Relaxed structures: WMo3S5Se3

In WMo3S5Se3, one Mo atom in 6 (next to 5 S and 1 Se) was replaced by V, Fe or Re. All runs used one cell of 24 atoms, in which the atoms and the lattice relaxed.

WMo3S5Se3 (Pm), relaxed in r2SCAN+D3(BJ):
{"group": "Pm", "cell": {"a": 5.568, "b": 3.218, "c": 12.677, "beta": 90.43}, "sites": [["Mo", "1a", 0.1759, 0, 0.7479], ["Mo", "1b", 0.3259, 0.5, 0.2541], ["Mo", "1b", 0.6643, 0.5, 0.7482], ["S", "1a", 0.1609, 0, 0.1325], ["S", "1a", 0.1655, 0, 0.3768], ["S", "1b", 0.3344, 0.5, 0.626], ["S", "1b", 0.3379, 0.5, 0.87], ["S", "1b", 0.6655, 0.5, 0.3739], ["Se", "1a", 0.8348, 0, 0.6158], ["Se", "1a", 0.8401, 0, 0.8801], ["Se", "1b", 0.6605, 0.5, 0.1203], ["W", "1a", 0.8344, 0, 0.2543]]}

V substituting for Mo (next to 5 S and 1 Se) in WMo3S5Se3 (Pm), 1 in 6, relaxed in r2SCAN+D3(BJ):
24
Lattice="-5.5796 3.2254 0.0203 5.5796 3.2254 -0.0203 0.051 -3.2254 -12.5" pbc="T T T"
Se -4.648 -0.002 -10.994
Se 0.932 0.002 -11.014
S -1.845 -1.613 -10.874
S -1.844 1.613 -10.876
Mo -0.948 0 -9.333
Mo -3.672 1.613 -9.329
Mo 1.908 1.613 -9.346
Mo -0.948 3.225 -9.333
S -1.839 1.613 -7.791
S 3.742 1.613 -7.808
Se 0.949 -0.002 -7.671
Se 0.949 3.227 -7.671
S -0.916 0.032 -4.698
S 1.89 1.613 -4.699
S -0.916 3.193 -4.698
S -3.655 1.613 -4.641
W 0.941 0.004 -3.197
V -1.799 1.613 -3.188
Mo 3.779 1.613 -3.207
W 0.941 3.221 -3.197
S -0.905 3.193 -1.685
S 4.675 3.258 -1.706
Se 1.905 1.613 -1.509
Se 1.936 4.838 -1.538

V substituting for Mo (next to 5 S and 1 Se) in WMo3S5Se3 (Pm), 1 in 6, relaxed in PBE+D3(BJ):
24
Lattice="-5.5432 3.2049 0.0204 5.5432 3.2049 -0.0204 0.052 -3.2049 -12.2402" pbc="T T T"
Se -4.621 -0.003 -10.818
Se 0.922 0.003 -10.839
S -1.834 -1.602 -10.693
S -1.832 1.602 -10.696
Mo 1.893 1.602 -9.153
Mo -0.942 0 -9.139
Mo -3.651 1.602 -9.137
Mo -0.942 3.205 -9.139
S -1.829 1.602 -7.586
S 3.717 1.602 -7.603
Se 0.942 -0.003 -7.461
Se 0.942 3.208 -7.461
S -0.911 0.033 -4.643
S -3.625 1.602 -4.59
S 1.885 1.602 -4.648
S -0.911 3.172 -4.643
W 0.938 0.005 -3.131
V -1.785 1.602 -3.122
Mo 3.756 1.602 -3.142
W 0.938 3.2 -3.131
S -0.899 3.172 -1.604
S 4.644 3.238 -1.624
Se 1.931 4.807 -1.454
Se 1.9 1.602 -1.424

Fe substituting for Mo (next to 5 S and 1 Se) in WMo3S5Se3 (Pm), 1 in 6, spin-polarized, relaxed in r2SCAN+D3(BJ):
24
Lattice="-5.5621 3.2316 0.0155 5.5621 3.2316 -0.0155 0.0398 -3.2316 -12.6007" pbc="T T T"
Se -4.637 -0.002 -11.084
Se 0.926 0.002 -11.099
S -1.845 -1.616 -10.962
S -1.844 1.616 -10.964
Mo -0.952 0 -9.419
Mo -3.668 1.616 -9.415
Mo 1.894 1.616 -9.428
Mo -0.952 3.232 -9.419
S -1.839 1.616 -7.875
S 3.724 1.616 -7.887
Se 0.938 -0.002 -7.75
Se 0.938 3.234 -7.75
S -0.92 0.029 -4.714
S 1.873 1.616 -4.738
S -0.92 3.203 -4.714
S -3.619 1.616 -4.645
W 0.924 0.011 -3.222
Fe -1.758 1.616 -3.185
Mo 3.746 1.616 -3.223
W 0.924 3.221 -3.222
S -0.909 3.211 -1.698
S 4.653 3.253 -1.713
Se 1.919 4.847 -1.559
Se 1.883 1.616 -1.525

Fe substituting for Mo (next to 5 S and 1 Se) in WMo3S5Se3 (Pm), 1 in 6, spin-polarized, relaxed in PBE+D3(BJ):
24
Lattice="-5.5237 3.2078 0.0152 5.5237 3.2078 -0.0152 0.0395 -3.2078 -12.3332" pbc="T T T"
Se -4.611 -0.004 -10.905
Se 0.913 0.004 -10.92
S -1.835 -1.604 -10.776
S -1.834 1.604 -10.78
Mo -0.948 0 -9.221
Mo -3.649 1.604 -9.219
Mo 1.875 1.604 -9.229
Mo -0.948 3.208 -9.221
S -1.831 1.604 -7.665
S 3.695 1.604 -7.675
Se 0.927 -0.004 -7.534
Se 0.927 3.212 -7.534
S 1.869 1.604 -4.688
S -0.924 0.046 -4.647
S -3.577 1.604 -4.583
S -0.924 3.161 -4.647
W 0.927 0.018 -3.15
Mo 3.723 1.604 -3.154
W 0.927 3.19 -3.15
Fe -1.744 1.604 -3.128
S -0.908 3.173 -1.623
S 4.616 3.243 -1.639
Se 1.929 4.812 -1.48
Se 1.88 1.604 -1.43

Re substituting for Mo (next to 5 S and 1 Se) in WMo3S5Se3 (Pm), 1 in 6, relaxed in r2SCAN+D3(BJ):
24
Lattice="-5.5732 3.2265 0.0178 5.5732 3.2265 -0.0178 0.0448 -3.2265 -12.6206" pbc="T T T"
Se -4.644 -0.001 -11.102
Se 0.929 0.001 -11.119
S -1.845 -1.613 -10.981
S -1.844 1.613 -10.983
Mo -0.95 0 -9.438
Mo -3.67 1.613 -9.433
Mo 1.903 1.613 -9.449
Mo -0.95 3.226 -9.438
S -1.839 1.613 -7.891
S 3.736 1.613 -7.907
Se 0.945 -0.001 -7.77
Se 0.945 3.228 -7.77
S -0.907 0.016 -4.735
S -3.676 1.613 -4.689
S 1.884 1.613 -4.738
S -0.907 3.211 -4.735
W 0.954 0.02 -3.211
Re -1.809 1.613 -3.203
Mo 3.745 1.613 -3.219
W 0.954 3.207 -3.211
S -0.897 3.211 -1.685
S 4.676 3.242 -1.703
Se 1.898 1.613 -1.504
Se 1.906 4.84 -1.53

Re substituting for Mo (next to 5 S and 1 Se) in WMo3S5Se3 (Pm), 1 in 6, relaxed in PBE+D3(BJ):
24
Lattice="-5.5144 3.1915 0.0175 5.5144 3.1915 -0.0175 0.0445 -3.1915 -12.3608" pbc="T T T"
Se 0.924 0.002 -10.953
Se -4.59 -0.002 -10.936
S -1.819 -1.596 -10.811
S -1.819 1.596 -10.813
Mo 1.888 1.596 -9.26
Mo -0.933 0 -9.249
Mo -3.626 1.596 -9.243
Mo -0.933 3.191 -9.249
S -1.814 1.596 -7.684
S 3.702 1.596 -7.7
Se 0.94 -0.001 -7.557
Se 0.94 3.193 -7.557
S -0.912 -0.002 -4.717
S 1.851 1.596 -4.69
S -0.912 3.194 -4.717
S -3.62 1.596 -4.632
W 0.906 0.02 -3.145
Re -1.73 1.596 -3.135
Mo 3.7 1.596 -3.149
W 0.906 3.172 -3.145
S -0.895 3.196 -1.558
S 4.619 3.186 -1.576
Se 1.864 1.596 -1.412
Se 1.896 4.787 -1.441
